Relaxed structures: Co

The amount of Mn in Co was varied, by putting it in place of one Co atom in cells of 27, 16 and 8 atoms. In each cell the atoms and the lattice relaxed.

Mn substituting for Co in Co (Fm-3m), 3.7% Mn, spin-polarized, relaxed in PBEsol (Quantum ESPRESSO):
{"group": "Fm-3m", "cell": {"a": 10.427}, "sites": [["Co", "24e", 0, 0, 0.3326], ["Co", "32f", 0.1669, 0.1669, 0.3331], ["Co", "48h", 0, 0.1686, 0.1686], ["Mn", "4a", 0, 0, 0]]}

Mn substituting for Co in Co (Fm-3m), 6.25% Mn, spin-polarized, relaxed in PBEsol (Quantum ESPRESSO):
{"group": "Im-3m", "cell": {"a": 6.961}, "sites": [["Co", "6b", 0, 0, 0.5], ["Co", "24h", 0, 0.2527, 0.2527], ["Mn", "2a", 0, 0, 0]]}

Mn substituting for Co in Co (Fm-3m), 12.5% Mn, spin-polarized, relaxed in PBEsol (Quantum ESPRESSO):
{"group": "Fm-3m", "cell": {"a": 6.95}, "sites": [["Co", "4b", 0, 0, 0.5], ["Co", "24d", 0, 0.25, 0.25], ["Mn", "4a", 0, 0, 0]]}
